Crystal record: K2FeV2O7 (P-421m)

The starting structure is that of K2MnV2O7 (P-421m), with Mn replaced by Fe.

VASP relaxed the atoms and the lattice in PBE+U, with PBE PAW potentials (O, K_sv, V_pv, Fe_pv), a 520 eV cutoff, Gaussian smearing of 0.05 eV, U = 3.25 eV on V d, U = 5.3 eV on Fe d and 3×3×4 k-points along the computed cell's own vectors. r2SCAN was run once at that geometry, with no U, from the same starting spins. The spins are collinear and spin–orbit coupling is left out, so no moment has an orbital part. An atom's moment is the part within a sphere round it, so the atoms' moments needn't add up to the cell's. In a test, such moments on V to Ni lay typically 0.2 to 0.4 μB from measured ordered moments. In a test, a search of spin orders like the one below ended with antiparallel spins for three in four known antiferromagnets, and with parallel ones for seven in eight ferromagnets.

Computing times, on virtual CPUs of a shared server
Method | k-points | Work | Runs | Total CPU time
PBE+U (VASP) | 3×3×4 | 1 cell of 24 atoms, relaxed | 3 | 78 min
r2SCAN (VASP) | 3×3×4 | 1 cell of 24 atoms, fixed geometry | 1 | 56 min
A total includes any relaxation, mostly from another method's geometry, and further runs for band edges, spin states, other properties or references, whose cells and meshes can differ.

The PBE+U formation energy is against the pure elements, each relaxed by the same method but with no U on V or Fe. It includes the fitted corrections of Wang et al. (2021) that the Materials Project uses: −0.687 eV for each O, −1.700 eV for each V and −2.256 eV for each Fe. In a test on known compounds, such values lay typically 0.05 eV per atom from measured enthalpies, and over 0.18 in one case of ten. It doesn't show whether the crystal is stable against other compounds.

Property | Method and value
Net spin moment of the 24-atom cell | PBE+U gives 8.00 μB, r2SCAN gives 7.99 μB
Formation energy | PBE+U gives −2.311 eV/atom
Volume | PBE+U gives 18.00 Å³ per atom

In PBE+U the state given has parallel spins, and a gap at the computed k-points. Its spins started with sizes of 3 μB on V and 5 μB on Fe. The crystal was first relaxed from a start with parallel spins, and one other pattern of signs was then tried at that geometry. The first state is the one given. The other had antiparallel spins that cancel, and lay 235 meV per atom of Fe above it. An order that wasn't tried may lie lower. The relaxation kept the symmetry of the atoms and their starting spins. Any distortions of under 0.02 Å were then averaged out.

The crystal is tetragonal, P-421m (No. 113), with a = 8.763 Å, c = 5.626 Å. These and the sites are of the conventional cell, and the computed one has 24 atoms.

Element | Site | Position | Spin moment in PBE+U (μB) | Spin moment in r2SCAN (μB)
O | 2c | 1/2, 0, 0.1548 | 0.00 | 0.00
O | 4e | 0.1413, 0.3587, 0.2541 | 0.01 | 0.02
O | 8f | 0.5893, 0.3162, 0.1622 | 0.01 | 0.04
K | 4e | 0.3370, 0.1630, 0.5119 | 0.00 | 0.00
V | 4e | 0.6394, 0.1394, 0.0448 | 0.05 | 0.01
Fe | 2a | 0, 0, 0 | 3.71 | 3.61